Computed properties of HfCoPdSi2 (I-4m2)

This crystal was derived from HfCoNiSi2 (I-4m2; itself made from Co2HfSi2 by substitution) by replacing Ni by V, then replacing V by Pd.

How was it computed?
The geometry is from PBEsol (VASP, 500 eV cutoff) under symmetry constraints. Values from the machine-learned potential MACE-MPA-0 and PBE (GPAW) follow a separate relaxation.

Computing times, on virtual CPUs of a shared server
Method | k-points | One run
PBEsol (VASP) | 11×11×11 | not given
PBE (GPAW) | 11×11×11 | 1.8 min on 8 CPUs
TPSS (VASP) | 11×11×11 | not given
MACE-MPA-0 | n/a | under 1 s on 1 CPU
One run is the wall time to compute the 5-atom cell from scratch, at fixed geometry with those k-points, plus any analysis of its bands, orbitals and charges, which differs between methods.

The density of states is a broadened average over interpolated bands, and can be 20% or more from the value at the Fermi level itself. The properties listed below are for a state with no moment on Co.

What does the calculation predict?
Method | Formation energy (eV/atom) | Volume per atom (Å³) | Bulk modulus (GPa) | Density of states at E_F (states/eV per atom)
PBEsol | −0.746 | 14.15 | n/a | 0.58
MACE-MPA-0 | −0.709 | 14.54 | 187 | n/a
PBE | n/a | 14.68 | n/a | 0.62

It has no band gap in PBEsol.

What is known of its stability?
At 0 K, MACE-MPA-0 finds no imaginary vibration in a supercell of 40 atoms.

Where are the atoms?
The crystal is tetragonal, I-4m2 (No. 119), with a = 3.767 Å, c = 9.974 Å. Its sites are Si 4e (0, 0, 0.386); Co 2d (1/2, 0, 1/4); Pd 2c (0, 1/2, 1/4); Hf 2a (0, 0, 0).